Crystal record: Cs3KH4O4 (P1)

Cs3KH4O4 was built from RbHO (Cmc21) by replacing Rb by K, then replacing 75% of the K by Cs in an ordered pattern.

We optimised the atoms and lattice with plane-wave r2SCAN in our DFT code. We then ran the hybrid HSE06 (our DFT code) on the result. For comparison we relaxed it with PBEsol (our DFT code).

Computing times, on virtual CPUs of a shared AMD EPYC server
Method | k-points | One run
r2SCAN (our DFT code) | 5×5×5 | 2.1 min on 1 CPU
PBEsol (our DFT code) | 5×5×5 | 69 s on 1 CPU
r2SCAN+D3(BJ) (our DFT code) | 5×5×5 | 66 s on 1 CPU
TASK (VASP) | 5×5×5 | not given
DD-RSH-CAM (VASP) | 3×3×3 | not given
HSE06 (our DFT code) | 3×3×3 | 64 s on 1 CPU
HSE06+BSE (VASP) | 4×4×4 | not given
One run is the wall time to compute the 12-atom cell from scratch, at fixed geometry with those k-points, plus any analysis of its bands, orbitals and charges, which differs between methods. One run of DD-RSH-CAM (VASP) leaves out the run for its permittivity. The time of a method with +BSE in its name includes its semilocal bands and screening, but not the run whose gap it borrows.

Property | Method and value
Band gap (eV) | r2SCAN gives 4.36, HSE06 gives 5.28, PBEsol gives 3.75
Formation energy (eV/atom) | r2SCAN gives −1.399, PBEsol gives −1.355
Volume per atom (Å³) | r2SCAN gives 17.63, PBEsol gives 16.68
Mean static permittivity | r2SCAN gives 10.9, PBEsol gives 12.1
Bulk modulus (GPa) | PBEsol gives 24

In r2SCAN the gap is direct in this ordered cell; the valence edge is mainly O p. The hybrid DD-RSH-CAM in the program VASP disagrees on the band gap, giving 7.73 eV. Excitons were added by the Bethe-Salpeter equation (HSE06+BSE, in VASP), on PBEsol bands moved rigidly to the gap of HSE06. The equation's k-mesh and limited bands can put its refractive index 5% off, or 10% near the absorption edge. HSE06's gap is often 1 to 3 eV too narrow in a wide-gap crystal, and about 1 eV in a thin film, which puts the excitons too low by as much, and an index up to 15% too high. In HSE06+BSE, the mean refractive index at 589 nm is 1.78.

At 0 K, r2SCAN finds no imaginary vibration at the zone centre. Its r2SCAN energy of mixing from KHO and CsHO in the Cmc21 structure is +16 meV/atom.

The crystal is triclinic (P1). Its primitive cell in extended XYZ format, in Å:
12
Lattice="-2.1877 -5.5856 0.0029 -4.2642 -0.0384 -4.4464 4.274 0.0386 -4.4556" pbc="T T T"
H -2.164 -0.325 -2.907
H 2.114 -0.487 -2.693
H 0.016 -5.377 -5.133
H -4.344 -4.991 -4.911
O -2.289 -1.098 -2.336
O -2.303 -1.061 -6.344
O -4.262 -4.225 -4.322
O 0.141 -4.81 -4.354
Cs -2.121 -4.033 -2.255
Cs -2.19 -4.061 -6.686
Cs 0.003 -1.61 -4.49
K -4.207 -1.511 -4.501